Relaxed structures: Ti4BiN2S

Films of Ti4BiN2S with (11-20) faces were cut to different thicknesses. Each has the bulk's composition, and bare surfaces. Indices refer to the conventional cell of the ordered crystal (P-6m2). The in-plane lattice was held at the bulk's, and all atoms relaxed.

The (11-20) surface of Ti4BiN2S (P-6m2), 4.8 Å film, relaxed in r2SCAN:
24
Lattice="12.0284 0 0 0 5.6267 0 0 0 16.2101" pbc="T T F"
Bi 0 2.338 5.941
S 6.014 1.173 6.214
Ti 2.382 0.806 6.616
Ti 9.646 0.806 6.616
Ti 4.291 2.95 6.703
Ti 7.737 2.95 6.703
N 3.277 4.686 6.673
N 8.751 4.686 6.673
Bi 0 0.013 8.105
Ti 4.487 0.108 8.105
Ti 7.542 0.108 8.105
N 3.222 1.919 8.105
N 8.806 1.919 8.105
Ti 2.104 3.799 8.105
S 6.014 3.808 8.105
Ti 9.925 3.799 8.105
Ti 4.291 2.95 9.508
Ti 7.737 2.95 9.508
N 3.277 4.686 9.537
N 8.751 4.686 9.537
Ti 2.382 0.806 9.594
Ti 9.646 0.806 9.594
S 6.014 1.173 9.996
Bi 0 2.338 10.269

The (11-20) surface of Ti4BiN2S (P-6m2), 4.8 Å film, relaxed in PBEsol:
24
Lattice="11.9919 0 0 0 5.5597 0 0 0 16.2101" pbc="T T F"
Bi 0 2.377 6.016
S 5.996 1.145 6.244
Ti 2.36 0.79 6.643
Ti 9.631 0.79 6.643
Ti 4.291 2.916 6.715
Ti 7.701 2.916 6.715
N 3.266 4.633 6.676
N 8.726 4.633 6.676
Ti 4.476 0.106 8.105
Ti 7.516 0.106 8.105
N 3.235 1.892 8.105
N 8.757 1.892 8.105
Ti 2.103 3.719 8.105
Ti 9.889 3.719 8.105
S 5.996 3.762 8.105
Bi 0 5.558 8.105
Ti 4.291 2.916 9.495
Ti 7.701 2.916 9.495
N 3.266 4.633 9.534
N 8.726 4.633 9.534
Ti 2.36 0.79 9.567
Ti 9.631 0.79 9.567
S 5.996 1.145 9.966
Bi 0 2.377 10.194

The (11-20) surface of Ti4BiN2S (P-6m2), 6.4 Å film, relaxed in r2SCAN:
32
Lattice="12.0284 0 0 0 5.6267 0 0 0 17.8151" pbc="T T F"
Bi 0 2.41 5.953
S 6.014 1.195 6.165
Ti 2.403 0.803 6.608
Ti 9.625 0.803 6.608
Ti 4.301 2.927 6.731
Ti 7.728 2.927 6.731
N 3.286 4.671 6.684
N 8.742 4.671 6.684
Bi 0 0.004 7.935
N 3.226 1.885 8.129
N 8.803 1.885 8.129
Ti 2.174 3.762 8.117
S 6.014 3.835 8.124
Ti 9.855 3.762 8.117
Ti 4.373 0.047 8.175
Ti 7.656 0.047 8.175
Ti 4.373 2.861 9.64
Ti 7.656 2.861 9.64
Ti 2.174 0.948 9.698
Ti 9.855 0.948 9.698
S 6.014 1.022 9.691
N 3.226 4.698 9.686
N 8.803 4.698 9.686
Bi 0 2.817 9.881
Ti 4.301 0.114 11.084
Ti 7.728 0.114 11.084
N 3.286 1.858 11.132
N 8.742 1.858 11.132
Ti 2.403 3.616 11.207
Ti 9.625 3.616 11.207
S 6.014 4.009 11.651
Bi 0 5.223 11.862

The (11-20) surface of Ti4BiN2S (P-6m2), 6.4 Å film, relaxed in PBEsol:
32
Lattice="11.9919 0 0 0 5.5597 0 0 0 17.8151" pbc="T T F"
Bi 0 2.477 6.054
S 5.996 1.14 6.24
Ti 2.375 0.787 6.653
Ti 9.617 0.787 6.653
N 3.28 4.617 6.695
N 8.712 4.617 6.695
Ti 4.306 2.888 6.764
Ti 7.686 2.888 6.764
Bi 0 5.544 7.943
N 3.228 1.863 8.144
N 8.764 1.863 8.144
Ti 2.182 3.701 8.128
Ti 9.81 3.701 8.128
S 5.996 3.789 8.133
Ti 4.381 0.055 8.162
Ti 7.611 0.055 8.162
Ti 2.182 0.921 9.687
Ti 9.81 0.921 9.687
S 5.996 1.009 9.682
Ti 4.381 2.835 9.653
Ti 7.611 2.835 9.653
N 3.228 4.643 9.671
N 8.764 4.643 9.671
Bi 0 2.764 9.872
Ti 4.306 0.108 11.051
Ti 7.686 0.108 11.051
N 3.28 1.837 11.12
N 8.712 1.837 11.12
Ti 2.375 3.567 11.163
Ti 9.617 3.567 11.163
S 5.996 3.92 11.575
Bi 0 5.257 11.761

The (11-20) surface of Ti4BiN2S (P-6m2), 8.0 Å film, relaxed in r2SCAN:
40
Lattice="12.0284 0 0 0 5.6267 0 0 0 19.4201" pbc="T T F"
Bi 0 2.347 5.843
S 6.014 1.156 6.201
Ti 2.426 0.786 6.579
Ti 9.603 0.786 6.579
Ti 4.313 2.914 6.745
Ti 7.716 2.914 6.745
N 3.307 4.661 6.684
N 8.721 4.661 6.684
Bi 0 5.595 7.84
N 3.234 1.907 8.14
N 8.794 1.907 8.14
Ti 2.191 3.767 8.134
S 6.014 3.818 8.127
Ti 9.837 3.767 8.134
Ti 4.38 0.066 8.16
Ti 7.649 0.066 8.16
Ti 2.252 0.97 9.71
S 6.014 1.048 9.71
Ti 9.777 0.97 9.71
Bi 0 2.789 9.71
Ti 4.315 2.862 9.71
Ti 7.713 2.862 9.71
N 3.223 4.71 9.71
N 8.805 4.71 9.71
Ti 4.38 0.066 11.26
Ti 7.649 0.066 11.26
N 3.234 1.907 11.28
N 8.794 1.907 11.28
Ti 2.191 3.767 11.286
S 6.014 3.818 11.293
Ti 9.837 3.767 11.286
Bi 0 5.595 11.58
Ti 4.313 2.914 12.675
Ti 7.716 2.914 12.675
N 3.307 4.661 12.737
N 8.721 4.661 12.737
Ti 2.426 0.786 12.841
Ti 9.603 0.786 12.841
S 6.014 1.156 13.219
Bi 0 2.347 13.577

The (11-20) surface of Ti4BiN2S (P-6m2), 8.0 Å film, relaxed in PBEsol:
40
Lattice="11.9919 0 0 0 5.5597 0 0 0 19.4201" pbc="T T F"
Bi 0 2.434 5.978
S 5.996 1.116 6.27
Ti 2.398 0.775 6.631
Ti 9.593 0.775 6.631
N 3.303 4.613 6.702
N 8.689 4.613 6.702
Ti 4.317 2.88 6.785
Ti 7.675 2.88 6.785
Bi 0 5.507 7.861
Ti 2.195 3.71 8.149
Ti 9.797 3.71 8.149
Ti 4.383 0.063 8.172
Ti 7.609 0.063 8.172
N 3.233 1.873 8.16
N 8.759 1.873 8.16
S 5.996 3.771 8.153
Ti 2.252 0.944 9.71
Ti 9.739 0.944 9.71
S 5.996 1.036 9.71
Bi 0 2.731 9.71
Ti 4.313 2.824 9.71
Ti 7.678 2.824 9.71
N 3.225 4.656 9.71
N 8.767 4.656 9.71
Ti 4.383 0.063 11.249
Ti 7.609 0.063 11.249
N 3.233 1.873 11.26
N 8.759 1.873 11.26
Ti 2.195 3.71 11.271
Ti 9.797 3.71 11.271
S 5.996 3.771 11.267
Bi 0 5.507 11.559
Ti 4.317 2.88 12.635
Ti 7.675 2.88 12.635
N 3.303 4.613 12.718
N 8.689 4.613 12.718
Ti 2.398 0.775 12.789
Ti 9.593 0.775 12.789
S 5.996 1.116 13.151
Bi 0 2.434 13.442
